Relaxed structures: ZnTa2O6

Hydrostatic pressure was applied to ZnTa2O6. The atoms and the lattice relaxed at each pressure.

ZnTa2O6 (C2/m), unstable to distortion according to a learned potential, relaxed in PBEsol (VASP):
{"group": "C2/m", "cell": {"a": 9.824, "b": 3.778, "c": 6.5, "beta": 114.52}, "sites": [["O", "4i", 0.0111, 0, 0.7078], ["O", "4i", 0.1543, 0.5, 0.0886], ["O", "4i", 0.1966, 0.5, 0.568], ["Ta", "4i", 0.1817, 0, 0.6444], ["Zn", "2a", 0, 0, 0]]}

ZnTa2O6 (C2/m), unstable to distortion according to a learned potential, relaxed in MS2 (VASP):
{"group": "C2/m", "cell": {"a": 9.821, "b": 3.778, "c": 6.509, "beta": 114.22}, "sites": [["O", "4i", 0.0119, 0, 0.709], ["O", "4i", 0.1555, 0.5, 0.0885], ["O", "4i", 0.1966, 0.5, 0.5685], ["Ta", "4i", 0.1824, 0, 0.6468], ["Zn", "2a", 0, 0, 0]]}

ZnTa2O6 (C2/m), at 5 GPa, relaxed in PBEsol (VASP):
{"group": "C2/m", "cell": {"a": 9.712, "b": 3.743, "c": 6.394, "beta": 114.64}, "sites": [["O", "4i", 0.0078, 0, 0.7058], ["O", "4i", 0.1528, 0.5, 0.0775], ["O", "4i", 0.1966, 0.5, 0.5683], ["Ta", "4i", 0.1824, 0, 0.6489], ["Zn", "2a", 0, 0, 0]]}

ZnTa2O6 (C2/m), at 10 GPa, relaxed in PBEsol (VASP):
{"group": "C2/m", "cell": {"a": 9.607, "b": 3.711, "c": 6.299, "beta": 114.63}, "sites": [["O", "4i", 0.0046, 0, 0.7034], ["O", "4i", 0.1516, 0.5, 0.0668], ["O", "4i", 0.1967, 0.5, 0.5686], ["Ta", "4i", 0.1833, 0, 0.6537], ["Zn", "2a", 0, 0, 0]]}

ZnTa2O6 (C2/m), at 15 GPa, relaxed in PBEsol (VASP):
{"group": "C2/m", "cell": {"a": 9.508, "b": 3.68, "c": 6.206, "beta": 114.45}, "sites": [["O", "4i", 0.0012, 0, 0.7006], ["O", "4i", 0.1505, 0.5, 0.056], ["O", "4i", 0.1967, 0.5, 0.569], ["Ta", "4i", 0.1842, 0, 0.6591], ["Zn", "2a", 0, 0, 0]]}

ZnTa2O6 (C2/m), at 20 GPa, relaxed in PBEsol (VASP):
{"group": "C2/m", "cell": {"a": 9.418, "b": 3.646, "c": 6.108, "beta": 114.1}, "sites": [["O", "4i", 0.0028, 0, 0.3029], ["O", "4i", 0.1495, 0.5, 0.0446], ["O", "4i", 0.1969, 0.5, 0.5692], ["Ta", "4i", 0.185, 0, 0.6654], ["Zn", "2a", 0, 0, 0]]}

ZnTa2O6 (C2/m), at 20 GPa, relaxed in MS2 (VASP):
{"group": "C2/m", "cell": {"a": 9.421, "b": 3.651, "c": 6.111, "beta": 114.0}, "sites": [["O", "4i", 0.0016, 0, 0.3011], ["O", "4i", 0.1505, 0.5, 0.0456], ["O", "4i", 0.1968, 0.5, 0.5699], ["Ta", "4i", 0.1853, 0, 0.6661], ["Zn", "2a", 0, 0, 0]]}
